Relaxed structures from a DFT study of Te on As's site in GaAs (F-43m)

They can include metastable forms and reference structures, such as a clean host or a free molecule. Learned potentials proposed many of the starting structures, and made any amorphous part.

A periodic cell (As26Ga27Te, charge +1), relaxed in r2SCAN:
54
Lattice="-8.502 0 8.502 0 8.502 8.502 -8.502 8.502 0" pbc="T T T"
Ga -2.835 5.656 2.838
Ga -0.123 2.95 2.938
Ga -5.546 8.378 2.954
As -4.251 4.238 4.246
As -7.101 7.055 4.267
As -9.94 9.896 4.261
Ga -2.837 2.827 5.663
Ga -5.66 5.655 5.663
Ga -0.012 5.653 5.659
Ga -8.497 8.504 5.675
Ga -2.84 8.485 5.659
Ga -5.677 11.329 5.682
As -7.118 4.267 7.054
As -9.929 7.089 7.072
As -4.253 7.076 7.08
As -12.741 9.896 7.06
As -7.086 9.914 7.089
As -9.921 12.741 7.08
Ga -5.565 2.949 8.374
Ga -0.139 8.369 8.358
Ga -8.508 5.688 8.493
Ga -2.841 5.652 8.487
Ga -11.328 8.504 8.503
Ga -5.669 8.492 8.492
Ga -8.507 11.329 8.495
Ga -2.862 11.329 8.495
Ga -5.68 14.151 8.506
As -9.945 4.268 9.884
As -12.734 7.056 9.901
As -7.09 7.089 9.91
Te -15.596 9.888 9.908
As -9.914 9.914 9.914
As -4.262 9.913 9.908
As -7.085 12.733 9.914
As -12.741 12.764 9.934
As -9.942 15.556 9.923
Ga -5.678 5.682 11.323
Ga -8.509 8.492 11.33
Ga -2.851 8.503 11.318
Ga -11.321 11.328 11.324
Ga -5.666 11.327 11.332
Ga -8.493 14.15 11.319
As -9.92 7.077 12.748
As -7.092 9.914 12.735
As -9.925 12.762 12.743
As -12.759 15.591 12.743
As -12.733 9.94 12.771
As -15.568 12.765 12.764
Ga -5.683 8.503 14.146
Ga -8.505 11.328 14.136
Ga -11.344 14.176 14.158
As -9.947 9.94 15.554
As -12.757 12.762 15.578
As -15.578 15.557 15.56

A periodic cell (As26Ga27Te, charge -1), relaxed in r2SCAN:
54
Lattice="-8.502 0 8.502 0 8.502 8.502 -8.502 8.502 0" pbc="T T T"
Ga -5.655 2.873 2.844
Ga -0.033 2.887 2.857
Ga -11.344 8.508 2.872
As -7.086 7.097 4.246
As -4.229 4.291 4.268
As -9.917 9.946 4.263
Ga -8.503 2.845 5.677
Ga -11.325 5.663 5.674
Ga -5.657 5.716 5.682
Ga -14.13 8.507 5.658
Ga -8.487 8.527 5.671
Ga -11.308 11.368 5.69
As -7.08 4.283 7.069
As -9.911 7.102 7.089
As -4.244 7.096 7.119
As -12.736 9.945 7.08
As -7.069 9.936 7.1
As -9.905 12.789 7.097
Ga -0.857 7.576 7.647
Ga -11.323 2.846 8.499
Ga -5.644 2.884 8.461
Ga -8.488 5.689 8.511
Ga -11.328 8.528 8.513
Ga -5.655 8.515 8.518
Ga -8.5 11.36 8.5
Ga -11.348 14.165 8.567
Te -15.772 9.745 9.729
As -9.929 4.284 9.922
As -12.752 7.097 9.915
As -7.065 7.097 9.934
As -9.9 9.937 9.931
As -4.24 9.941 9.941
As -12.772 12.719 9.944
As -7.078 12.782 9.921
As -9.973 15.588 10.003
Ga -11.317 5.717 11.344
Ga -8.481 8.516 11.343
Ga -14.158 14.16 11.346
Ga -8.529 14.184 11.332
Ga -14.123 8.504 11.379
Ga -11.338 11.324 11.361
As -15.558 12.723 12.736
As -9.879 7.098 12.754
As -12.709 9.889 12.794
As -7.06 9.941 12.761
As -9.908 12.745 12.76
As -12.738 15.594 12.766
Ga -11.25 8.514 14.249
Ga -14.141 11.324 14.165
Ga -16.938 14.17 14.159
As -15.502 15.592 15.536
As -12.74 12.746 15.595
As -9.849 9.988 15.655
Ga -14.167 14.184 16.973

A periodic cell (As63Ga64Te, charge +1), relaxed in r2SCAN:
128
Lattice="-11.336 0 11.336 0 11.336 11.336 -11.336 11.336 0" pbc="T T T"
Ga -5.671 5.669 0.003
Ga -5.674 2.84 2.839
Ga -8.497 5.662 2.839
Ga -2.852 5.687 2.843
Ga -5.65 8.485 2.846
Ga -0.129 2.968 2.963
Ga -8.371 11.211 2.966
As -4.253 4.253 4.253
As -7.082 7.082 4.254
As -9.93 9.892 4.28
As -12.78 12.742 4.278
Ga -5.67 0.003 5.666
Ga -8.498 2.84 5.661
Ga -2.851 2.842 5.686
Ga -11.334 5.669 5.664
Ga -5.665 5.668 5.671
Ga -0.009 5.687 5.687
Ga -14.17 8.507 5.667
Ga -8.491 8.485 5.686
Ga -2.836 8.498 5.671
Ga -11.33 11.343 5.689
Ga -5.649 11.326 5.688
Ga -8.505 14.168 5.691
As -7.083 4.253 7.083
As -9.924 7.088 7.084
As -4.25 7.083 7.086
As -12.754 9.921 7.087
As -7.082 9.918 7.09
As -15.587 12.749 7.085
As -9.918 12.755 7.101
As -12.754 15.588 7.088
Ga -5.651 2.842 8.485
Ga -14.172 5.674 8.5
Ga -8.493 5.687 8.484
Ga -2.836 5.667 8.501
Ga -17.005 8.507 8.502
Ga -11.334 8.507 8.503
Ga -5.666 8.498 8.501
Ga -0.011 8.484 8.485
Ga -14.168 11.34 8.505
Ga -8.497 11.333 8.509
Ga -2.853 11.326 8.483
Ga -11.34 14.176 8.51
Ga -5.67 14.17 8.504
Ga -8.504 17.005 8.505
As -9.936 4.282 9.889
As -12.757 7.093 9.916
As -7.084 7.088 9.918
As -15.586 9.921 9.918
As -9.919 9.922 9.92
As -4.254 9.917 9.917
As -18.395 12.742 9.892
As -12.752 12.754 9.921
As -7.085 12.756 9.92
As -15.585 15.588 9.919
As -9.917 15.588 9.921
As -12.755 18.417 9.918
Ga -8.375 2.969 11.207
Ga -0.133 11.211 11.203
Ga -11.334 5.693 11.339
Ga -5.649 5.687 11.328
Ga -14.17 8.507 11.339
Ga -8.498 8.509 11.332
Ga -2.851 8.484 11.326
Ga -16.985 11.343 11.342
Ga -11.335 11.339 11.338
Ga -5.674 11.332 11.331
Ga -14.164 14.175 11.332
Ga -8.503 14.17 11.338
Ga -2.858 14.169 11.339
Ga -11.34 16.998 11.332
Ga -8.507 19.82 11.342
As -12.783 4.282 12.737
As -15.588 7.088 12.749
As -18.393 9.892 12.743
As -9.92 7.101 12.753
As -12.753 9.922 12.753
As -7.086 9.922 12.754
Te -21.255 12.751 12.754
As -15.573 12.755 12.754
As -9.919 12.755 12.753
As -4.266 12.755 12.753
As -18.392 15.618 12.768
As -12.752 15.588 12.755
As -7.085 15.588 12.753
As -15.586 18.424 12.758
As -9.918 18.408 12.754
As -12.781 21.228 12.765
Ga -8.506 5.692 14.166
Ga -11.341 8.51 14.174
Ga -5.669 8.506 14.168
Ga -14.164 11.333 14.175
Ga -8.503 11.339 14.168
Ga -2.854 11.342 14.164
Ga -16.982 14.168 14.167
Ga -11.335 14.17 14.169
Ga -14.167 17.005 14.168
Ga -11.33 19.82 14.165
As -12.754 7.088 15.589
As -15.583 9.918 15.59
As -9.919 9.922 15.586
As -18.39 12.77 15.619
As -12.753 12.756 15.587
As -7.086 12.754 15.586
As -21.24 15.618 15.617
As -15.585 15.594 15.59
As -9.92 15.588 15.586
As -18.419 18.428 15.589
As -12.755 18.423 15.588
As -15.589 21.257 15.588
Ga -8.505 8.506 17.003
Ga -11.341 11.332 16.997
Ga -14.169 14.17 17.002
Ga -17.004 17.01 17.005
As -12.755 9.918 18.418
As -15.587 12.76 18.422
As -9.92 12.755 18.406
As -18.418 15.594 18.424
As -12.757 15.594 18.417
As -21.25 18.423 18.422
As -15.588 18.428 18.421
As -18.421 21.257 18.419
Ga -8.508 11.343 19.817
Ga -11.333 14.169 19.813
As -12.784 12.772 21.223
As -21.243 21.228 21.227
As -15.59 15.594 21.252
As -18.419 18.423 21.254

A periodic cell (As26Ga27Te, charge +1), relaxed in HSE06:
54
Lattice="-8.502 0 8.502 0 8.502 8.502 -8.502 8.502 0" pbc="T T T"
Ga -2.835 5.656 2.838
Ga -0.123 2.95 2.938
Ga -5.546 8.378 2.954
As -4.251 4.238 4.246
As -7.101 7.055 4.267
As -9.94 9.896 4.261
Ga -2.837 2.827 5.663
Ga -5.66 5.655 5.663
Ga -0.012 5.653 5.659
Ga -8.497 8.504 5.675
Ga -2.84 8.485 5.659
Ga -5.677 11.329 5.682
As -7.118 4.267 7.054
As -9.929 7.089 7.072
As -4.253 7.076 7.08
As -12.741 9.896 7.06
As -7.086 9.914 7.089
As -9.921 12.741 7.08
Ga -5.565 2.949 8.374
Ga -0.139 8.369 8.358
Ga -8.508 5.688 8.493
Ga -2.841 5.652 8.487
Ga -11.328 8.504 8.503
Ga -5.669 8.492 8.492
Ga -8.507 11.329 8.495
Ga -2.862 11.329 8.495
Ga -5.68 14.151 8.506
As -9.945 4.268 9.884
As -12.734 7.056 9.901
As -7.09 7.089 9.91
Te -15.596 9.888 9.908
As -9.914 9.914 9.914
As -4.262 9.913 9.908
As -7.085 12.733 9.914
As -12.741 12.764 9.934
As -9.942 15.556 9.923
Ga -5.678 5.682 11.323
Ga -8.509 8.492 11.33
Ga -2.851 8.503 11.318
Ga -11.321 11.328 11.324
Ga -5.666 11.327 11.332
Ga -8.493 14.15 11.319
As -9.92 7.077 12.748
As -7.092 9.914 12.735
As -9.925 12.762 12.743
As -12.759 15.591 12.743
As -12.733 9.94 12.771
As -15.568 12.765 12.764
Ga -5.683 8.503 14.146
Ga -8.505 11.328 14.136
Ga -11.344 14.176 14.158
As -9.947 9.94 15.554
As -12.757 12.762 15.578
As -15.578 15.557 15.56

A periodic cell (As26Ga27Te, net moment 1 μB), relaxed in HSE06:
54
Lattice="-8.502 0 8.502 0 8.502 8.502 -8.502 8.502 0" pbc="T T T"
Ga -2.837 5.658 2.833
Ga -0.123 2.948 2.944
Ga -5.53 8.353 2.976
As -4.256 4.254 4.244
As -7.112 7.065 4.274
As -9.943 9.91 4.265
Ga -2.84 2.834 5.662
Ga -5.667 5.655 5.665
Ga -0.012 5.668 5.662
Ga -8.505 8.498 5.678
Ga -2.838 8.489 5.662
Ga -5.674 11.334 5.68
As -7.117 4.271 7.057
As -9.932 7.092 7.072
As -4.261 7.084 7.076
As -12.742 9.912 7.061
As -7.093 9.922 7.079
As -9.926 12.754 7.078
Ga -5.56 2.95 8.378
Ga -0.122 8.386 8.382
Ga -8.512 5.68 8.492
Ga -2.84 5.668 8.489
Ga -11.327 8.499 8.498
Ga -5.674 8.502 8.491
Ga -8.506 11.337 8.494
Ga -2.855 11.331 8.498
Ga -5.672 14.156 8.507
As -9.945 4.271 9.889
As -12.733 7.068 9.893
As -7.098 7.092 9.905
Te -15.581 9.9 9.925
As -9.925 9.925 9.906
As -4.266 9.92 9.909
As -7.093 12.748 9.912
As -12.741 12.775 9.927
As -9.943 15.564 9.928
Ga -5.679 5.69 11.324
Ga -8.513 8.504 11.325
Ga -2.85 8.51 11.326
Ga -11.325 11.333 11.329
Ga -5.669 11.338 11.334
Ga -8.496 14.155 11.334
As -9.925 7.085 12.741
As -7.097 9.921 12.736
As -9.931 12.761 12.745
As -12.76 15.593 12.745
As -12.737 9.943 12.769
As -15.577 12.775 12.764
Ga -8.507 11.332 14.148
Ga -5.679 8.511 14.152
Ga -11.343 14.174 14.164
As -9.947 9.934 15.558
As -12.761 12.76 15.577
As -15.58 15.568 15.563

A periodic cell (As26Ga27Te, charge -1), relaxed in HSE06:
54
Lattice="-8.502 0 8.502 0 8.502 8.502 -8.502 8.502 0" pbc="T T T"
Ga -5.661 2.868 2.838
Ga -0.028 2.874 2.855
Ga -11.347 8.514 2.878
As -4.236 4.284 4.262
As -7.078 7.093 4.253
As -9.921 9.949 4.273
Ga -8.499 2.846 5.675
Ga -11.322 5.664 5.677
Ga -5.647 5.71 5.69
Ga -14.124 8.513 5.656
Ga -8.487 8.524 5.67
Ga -11.307 11.378 5.693
As -7.08 4.281 7.074
As -9.912 7.105 7.087
As -4.237 7.103 7.124
As -12.726 9.947 7.077
As -7.072 9.935 7.096
As -9.9 12.796 7.102
Ga -0.847 7.59 7.656
Ga -11.326 2.847 8.502
Ga -5.644 2.873 8.465
Ga -8.492 5.688 8.508
Ga -11.33 8.524 8.513
Ga -5.66 8.514 8.516
Ga -8.503 11.355 8.497
Ga -11.347 14.162 8.569
Te -15.802 9.732 9.697
As -9.924 4.279 9.922
As -12.746 7.094 9.923
As -7.069 7.096 9.929
As -9.905 9.935 9.928
As -4.243 9.939 9.938
As -7.083 12.779 9.916
As -12.779 12.716 9.951
As -9.975 15.591 10.009
Ga -8.482 8.516 11.338
Ga -14.158 14.167 11.345
Ga -8.523 14.183 11.334
Ga -11.31 5.71 11.353
Ga -14.135 8.509 11.367
Ga -11.335 11.325 11.361
As -15.55 12.72 12.729
As -9.875 7.104 12.76
As -12.719 9.893 12.786
As -7.062 9.938 12.759
As -9.905 12.75 12.76
As -12.734 15.593 12.77
Ga -11.253 8.521 14.246
Ga -14.14 11.326 14.169
Ga -16.937 14.167 14.159
As -15.497 15.594 15.534
As -12.74 12.753 15.598
As -9.85 9.994 15.655
Ga -14.166 14.184 16.98

A periodic cell (As26Ga27Te, charge +1), relaxed in DD-RSH-CAM:
54
Lattice="-8.502 0 8.502 0 8.502 8.502 -8.502 8.502 0" pbc="T T T"
Ga -2.835 5.656 2.838
Ga -0.123 2.95 2.938
Ga -5.546 8.378 2.954
As -4.251 4.238 4.246
As -7.101 7.055 4.267
As -9.94 9.896 4.261
Ga -2.837 2.827 5.663
Ga -5.66 5.655 5.663
Ga -0.012 5.653 5.659
Ga -8.497 8.504 5.675
Ga -2.84 8.485 5.659
Ga -5.677 11.329 5.682
As -7.118 4.267 7.054
As -9.929 7.089 7.072
As -4.253 7.076 7.08
As -12.741 9.896 7.06
As -7.086 9.914 7.089
As -9.921 12.741 7.08
Ga -5.565 2.949 8.374
Ga -0.139 8.369 8.358
Ga -8.508 5.688 8.493
Ga -2.841 5.652 8.487
Ga -11.328 8.504 8.503
Ga -5.669 8.492 8.492
Ga -8.507 11.329 8.495
Ga -2.862 11.329 8.495
Ga -5.68 14.151 8.506
As -9.945 4.268 9.884
As -12.734 7.056 9.901
As -7.09 7.089 9.91
Te -15.596 9.888 9.908
As -9.914 9.914 9.914
As -4.262 9.913 9.908
As -7.085 12.733 9.914
As -12.741 12.764 9.934
As -9.942 15.556 9.923
Ga -5.678 5.682 11.323
Ga -8.509 8.492 11.33
Ga -2.851 8.503 11.318
Ga -11.321 11.328 11.324
Ga -5.666 11.327 11.332
Ga -8.493 14.15 11.319
As -9.92 7.077 12.748
As -7.092 9.914 12.735
As -9.925 12.762 12.743
As -12.759 15.591 12.743
As -12.733 9.94 12.771
As -15.568 12.765 12.764
Ga -5.683 8.503 14.146
Ga -8.505 11.328 14.136
Ga -11.344 14.176 14.158
As -9.947 9.94 15.554
As -12.757 12.762 15.578
As -15.578 15.557 15.56

A periodic cell (As26Ga27Te, net moment 1 μB), relaxed in DD-RSH-CAM:
54
Lattice="-8.502 0 8.502 0 8.502 8.502 -8.502 8.502 0" pbc="T T T"
Ga -5.664 2.836 2.837
Ga -2.837 5.656 2.834
Ga -0.129 2.945 2.947
Ga -5.527 8.345 2.979
As -4.251 4.259 4.248
As -7.111 7.066 4.28
As -9.941 9.913 4.264
Ga -2.842 2.83 5.661
Ga -5.664 5.652 5.667
Ga -0.017 5.667 5.659
Ga -8.511 8.498 5.673
Ga -2.84 8.487 5.66
Ga -5.676 11.334 5.676
As -7.12 4.271 7.062
As -9.931 7.098 7.072
As -4.262 7.088 7.079
As -12.742 9.915 7.062
As -7.094 9.921 7.08
As -9.929 12.758 7.075
Ga -5.556 2.947 8.373
Ga -0.127 8.378 8.378
Ga -8.518 5.678 8.487
Ga -2.843 5.667 8.486
Ga -11.332 8.5 8.492
Ga -5.674 8.502 8.491
Ga -8.512 11.338 8.488
Ga -2.855 11.331 8.497
Ga -5.672 14.158 8.506
As -9.941 4.271 9.887
As -12.728 7.072 9.893
As -7.097 7.09 9.906
Te -15.579 9.897 9.928
As -9.923 9.925 9.905
As -4.264 9.92 9.912
As -7.091 12.744 9.914
As -12.743 12.777 9.929
As -9.943 15.565 9.929
Ga -5.676 5.689 11.326
Ga -8.514 8.505 11.325
Ga -2.848 8.509 11.328
Ga -11.329 11.334 11.325
Ga -8.499 14.156 11.333
As -9.923 7.089 12.739
As -7.094 9.92 12.74
As -9.928 12.76 12.743
As -12.758 15.599 12.747
As -12.735 9.945 12.77
As -15.576 12.777 12.763
Ga -8.509 11.331 14.148
Ga -5.676 8.509 14.155
Ga -11.345 14.175 14.162
As -9.945 9.935 15.56
As -12.762 12.76 15.58
As -15.579 15.568 15.563

A periodic cell (As26Ga27Te, charge -1), relaxed in DD-RSH-CAM:
54
Lattice="-8.502 0 8.502 0 8.502 8.502 -8.502 8.502 0" pbc="T T T"
Ga -5.66 2.87 2.84
Ga -11.347 8.521 2.879
As -7.076 7.097 4.249
As -4.234 4.285 4.264
As -9.915 9.952 4.271
Ga -8.496 2.844 5.676
Ga -11.321 5.662 5.677
Ga -5.648 5.712 5.69
Ga -14.123 8.519 5.656
Ga -8.486 8.524 5.67
Ga -11.304 11.378 5.695
As -7.079 4.279 7.075
As -9.912 7.105 7.087
As -4.234 7.104 7.126
As -7.072 9.936 7.095
As -12.728 9.951 7.082
As -9.9 12.803 7.102
Ga -0.842 7.592 7.662
Ga -11.325 2.846 8.505
Ga -5.658 2.862 8.475
Ga -8.493 5.687 8.508
Ga -11.33 8.524 8.513
Ga -5.662 8.514 8.515
Ga -8.505 11.355 8.495
Ga -11.346 14.164 8.574
Te -15.838 9.694 9.661
As -9.923 4.278 9.924
As -12.75 7.098 9.925
As -7.07 7.095 9.929
As -9.906 9.937 9.928
As -4.246 9.939 9.937
As -7.084 12.777 9.915
As -12.783 12.713 9.951
As -9.969 15.6 10.01
Ga -8.519 2.863 11.344
Ga -8.483 8.515 11.336
Ga -14.157 14.167 11.346
Ga -8.519 14.183 11.333
Ga -11.31 5.712 11.353
Ga -14.145 8.521 11.357
Ga -11.336 11.323 11.363
As -15.55 12.717 12.725
As -9.872 7.106 12.762
As -12.717 9.888 12.788
As -7.063 9.938 12.756
As -9.903 12.75 12.758
As -12.733 15.593 12.771
Ga -14.139 11.325 14.168
Ga -16.933 14.169 14.16
Ga -11.246 8.524 14.252
As -15.496 15.603 15.54
As -12.741 12.753 15.6
As -9.837 9.995 15.668
Ga -14.167 14.184 16.984
